Relaxed structures: PtNiGeSi

Shear strain was applied to PtNiGeSi between [001] and [010]. The strain is the decrease of the right angle between them, in hundredths of a radian. Indices refer to the conventional cell of the ordered crystal (P21/m). Only the atoms relaxed in the strained cells.

PtNiGeSi (P21/m), +2.25% shear strain between [001] and [010], relaxed in PBE:
{"group": "P-1", "cell": {"a": 3.576, "b": 5.379, "c": 6.09, "alpha": 89.95, "beta": 88.71, "gamma": 90.0}, "sites": [["Ge", "2i", 0.2571, 0.7872, 0.5826], ["Ni", "2i", 0.2455, 0.4999, 0.2854], ["Pt", "2i", 0.2476, 0.9956, 0.1897], ["Si", "2i", 0.248, 0.329, 0.9192]]}

PtNiGeSi (P21/m), +4.5% shear strain between [001] and [010], relaxed in PBE:
{"group": "P-1", "cell": {"a": 3.577, "b": 5.379, "c": 6.091, "alpha": 89.95, "beta": 87.42, "gamma": 90.0}, "sites": [["Ge", "2i", 0.2643, 0.7864, 0.5825], ["Ni", "2i", 0.2408, 0.4999, 0.2853], ["Pt", "2i", 0.2452, 0.9955, 0.19], ["Si", "2i", 0.2461, 0.3287, 0.9192]]}

PtNiGeSi (P21/m), +6.75% shear strain between [001] and [010], relaxed in PBE:
{"group": "P-1", "cell": {"a": 3.578, "b": 5.379, "c": 6.093, "alpha": 89.95, "beta": 86.13, "gamma": 90.0}, "sites": [["Ge", "2i", 0.2716, 0.7853, 0.5823], ["Ni", "2i", 0.2362, 0.5, 0.2851], ["Pt", "2i", 0.2428, 0.9954, 0.1905], ["Si", "2i", 0.244, 0.3282, 0.9192]]}
